Relaxed structures: ZrNi4Zn

In ZrNi4Zn, every Zn atom was replaced by Pd, Ag or In. Each began in the structure of ZrNi4Zn, and the atoms and the lattice relaxed within its symmetry.

ZrNi4Ag (F-43m), relaxed in PBEsol (GPAW):
{"group": "F-43m", "cell": {"a": 6.745}, "sites": [["Ag", "4c", 0.25, 0.25, 0.25], ["Ni", "16e", 0.1245, 0.1245, 0.6245], ["Zr", "4a", 0, 0, 0]]}

ZrNi4Ag (F-43m), held on the lattice of ZrNi4Zn, relaxed in PBEsol (GPAW):
{"group": "F-43m", "cell": {"a": 6.685}, "sites": [["Ag", "4c", 0.25, 0.25, 0.25], ["Ni", "16e", 0.1245, 0.1245, 0.6245], ["Zr", "4a", 0, 0, 0]]}
